Relaxed structures: Ti3Co3Ge2Si

The amount of As in Ti3Co3Ge2Si was varied, by putting it in place of one Ge atom (next to 3 Co and 6 Ti) in cells of 27 and 18 atoms. In each cell the atoms and the lattice relaxed.

Ti3Co3Ge2Si (P-6), relaxed in LAK (VASP):
{"group": "P-6", "cell": {"a": 6.112, "c": 3.794}, "sites": [["Co", "3j", 0.2503, 0.01, 0], ["Ge", "1b", 0, 0, 0.5], ["Ge", "1c", "1/3", "2/3", 0], ["Si", "1e", "2/3", "1/3", 0], ["Ti", "3k", 0.4419, 0.4343, 0.5]]}

As substituting for Ge (next to 3 Co and 6 Ti) in Ti3Co3Ge2Si (P-6), 16.7% As, relaxed in PBEsol (VASP):
{"group": "R3", "cell": {"a": 10.451, "c": 11.155}, "sites": [["As", "3a", 0, 0, 0.3334], ["Co", "9b", 0.077, 0.5802, 0.6677], ["Co", "9b", 0.0772, 0.5808, 0.3327], ["Co", "9b", 0.0794, 0.5817, 0.0001], ["Ge", "3a", 0, 0, 0.6664], ["Ge", "3a", 0, 0, 0.9997], ["Ge", "9b", 0.0004, 0.6682, 0.8335], ["Si", "9b", 0.0002, 0.3338, 0.3332], ["Ti", "9b", 0.1847, 0.4759, 0.4997], ["Ti", "9b", 0.1857, 0.4753, 0.833], ["Ti", "9b", 0.1859, 0.4744, 0.1668]]}

As substituting for Ge (next to 3 Co and 6 Ti) in Ti3Co3Ge2Si (P-6), 16.7% As, relaxed in LAK (VASP):
{"group": "R3", "cell": {"a": 10.579, "c": 11.369}, "sites": [["As", "3a", 0, 0, 0.3332], ["Co", "9b", 0.0768, 0.5796, 0.6678], ["Co", "9b", 0.0771, 0.5806, 0.3329], ["Co", "9b", 0.0799, 0.5815, 0.0001], ["Ge", "3a", 0, 0, 0.6663], ["Ge", "3a", 0, 0, 0.9999], ["Ge", "9b", 0.0002, 0.6681, 0.8336], ["Si", "9b", 0.0002, 0.333, 0.6665], ["Ti", "9b", 0.1835, 0.476, 0.4999], ["Ti", "9b", 0.1846, 0.4752, 0.8331], ["Ti", "9b", 0.185, 0.4746, 0.1664]]}
